Relaxed structures: In2Al2As3Sb

One point defect at a time was put into In2Al2As3Sb: Sb vacancy; Al-on-Sb antisite; In-on-Sb antisite. The perfect cell has 32 atoms. Its lattice was held, and the atoms relaxed.

In2Al2As3Sb (R3m), relaxed in PBEsol (GPAW):
{"group": "R3m", "cell": {"a": 4.226, "c": 41.721}, "sites": [["Al", "3a", 0, 0, 0.0008], ["Al", "3a", 0, 0, 0.744], ["As", "3a", 0, 0, 0.06], ["As", "3a", 0, 0, 0.3169], ["As", "3a", 0, 0, 0.5649], ["In", "3a", 0, 0, 0.2536], ["In", "3a", 0, 0, 0.5024], ["Sb", "3a", 0, 0, 0.8074]]}

A neutral Sb vacancy in In2Al2As3Sb (R3m), 32-atom cell, spin-polarized, relaxed in PBEsol (GPAW):
{"group": "R3m", "cell": {"a": 8.453, "c": 41.721}, "sites": [["Al", "3a", 0, 0, 0.4989], ["Al", "3a", 0, 0, 0.7655], ["Al", "9b", 0.1675, 0.3349, 0.8322], ["Al", "9b", 0.17, 0.34, 0.086], ["As", "3a", 0, 0, 0.1844], ["As", "3a", 0, 0, 0.4396], ["As", "3a", 0, 0, 0.9365], ["As", "9b", 0.1671, 0.3342, 0.5158], ["As", "9b", 0.1694, 0.3387, 0.7718], ["As", "9b", 0.1697, 0.3394, 0.2696], ["In", "3a", 0, 0, 0.0005], ["In", "3a", 0, 0, 0.2501], ["In", "9b", 0.1676, 0.3353, 0.5796], ["In", "9b", 0.2018, 0.4036, 0.3329], ["Sb", "9b", 0.1758, 0.3517, 0.0226]]}

A neutral Al-on-Sb antisite in In2Al2As3Sb (R3m), 32-atom cell, relaxed in PBEsol (GPAW):
{"group": "R3m", "cell": {"a": 8.453, "c": 41.721}, "sites": [["Al", "3a", 0, 0, 0.4993], ["Al", "3a", 0, 0, 0.6974], ["Al", "3a", 0, 0, 0.7575], ["Al", "9b", 0.0002, 0.5001, 0.7559], ["Al", "9b", 0.1678, 0.3357, 0.8327], ["As", "3a", 0, 0, 0.1837], ["As", "3a", 0, 0, 0.4401], ["As", "3a", 0, 0, 0.9363], ["As", "9b", 0.1671, 0.3343, 0.516], ["As", "9b", 0.1672, 0.3343, 0.2677], ["As", "9b", 0.1678, 0.3356, 0.7737], ["In", "3a", 0, 0, 0.2466], ["In", "3a", 0, 0, 0.9995], ["In", "9b", 0.1681, 0.3362, 0.5792], ["In", "9b", 0.1807, 0.3615, 0.3296], ["Sb", "9b", 0.1721, 0.3441, 0.0251]]}

A neutral In-on-Sb antisite in In2Al2As3Sb (R3m), 32-atom cell, spin-polarized, relaxed in PBEsol (GPAW):
{"group": "R3m", "cell": {"a": 8.453, "c": 41.721}, "sites": [["Al", "3a", 0, 0, 0.4994], ["Al", "3a", 0, 0, 0.7597], ["Al", "9b", 0.1669, 0.3337, 0.0893], ["Al", "9b", 0.1681, 0.3362, 0.8329], ["As", "3a", 0, 0, 0.1835], ["As", "3a", 0, 0, 0.4402], ["As", "3a", 0, 0, 0.9363], ["As", "9b", 0.1668, 0.3335, 0.267], ["As", "9b", 0.1672, 0.3344, 0.516], ["As", "9b", 0.1685, 0.3369, 0.7741], ["In", "3a", 0, 0, 0.246], ["In", "3a", 0, 0, 0.6983], ["In", "3a", 0, 0, 0.9995], ["In", "9b", 0.1684, 0.3368, 0.5791], ["In", "9b", 0.1761, 0.3523, 0.3288], ["Sb", "9b", 0.1713, 0.3426, 0.0252]]}
